Y2In3Ga3P8 (P3m1)

Y2In3Ga3P8 was built from Sc2In3Ga3N8 (P3m1; itself made from InN by substitution) by replacing Sc by Y, then replacing N by P.

We optimised the atoms and lattice with plane-wave r2SCAN in our DFT code, keeping the symmetry. We then ran the hybrid HSE06 (VASP) on the result. For comparison we relaxed it with PBEsol (our DFT code).

Computing times, on virtual CPUs of a shared AMD EPYC server
Method | k-points | One run
r2SCAN (our DFT code) | 7×7×1 | 60 s on 1 CPU
PBEsol (our DFT code) | 7×7×1 | 35 s on 1 CPU
SCAN (VASP) | 7×7×1 | not given
mTASK (VASP) | 7×7×1 | not given
HSE06 (VASP) | 4×4×1 | not given
One run is the wall time to compute the 16-atom cell from scratch, at fixed geometry with those k-points, plus any analysis of its bands, orbitals and charges, which differs between methods.

A machine-learned potential finds that this structure, once disturbed, distorts and gains at least 74 meV per atom. The formation energy's elemental references include orthorhombic P.

The crystal is trigonal (P3m1). Its primitive cell in extended XYZ format, in Å:
16
Lattice="4.0831 0 0 -2.0415 3.5361 0 0 0 27.5837" pbc="T T T"
P 0 0 6.085
P 2.042 1.179 2.998
P 0 0 13.024
P 2.042 1.179 9.545
P 0 0 19.21
P 2.042 1.179 16.132
P 0 0 27.056
P 2.042 1.179 23.113
Y 0 0 24.307
Y 2.042 1.179 20.39
Ga 0 0 3.712
Ga 0 0 16.853
Ga 2.042 1.179 13.746
In 2.042 1.179 0.429
In 0 0 10.456
In 2.042 1.179 6.992

Band gap (eV): r2SCAN gives 0.84, HSE06 gives 1.28, PBEsol gives 0.49
Formation energy (eV/atom): r2SCAN gives −0.585, PBEsol gives −0.422
Volume per atom (Å³): r2SCAN gives 24.89, PBEsol gives 24.45
Harmonic-mean electron mass (m_e): r2SCAN gives 0.195, PBEsol gives 0.175
Harmonic-mean hole mass (m_e): r2SCAN gives 0.33, PBEsol gives 0.28
Highest TO phonon at Γ (cm⁻¹): r2SCAN gives 387, PBEsol gives 381

In r2SCAN the gap is direct; the valence edge is mainly P p.

At 0 K, r2SCAN finds it unstable, with imaginary vibration at the zone centre (down to 31i cm⁻¹).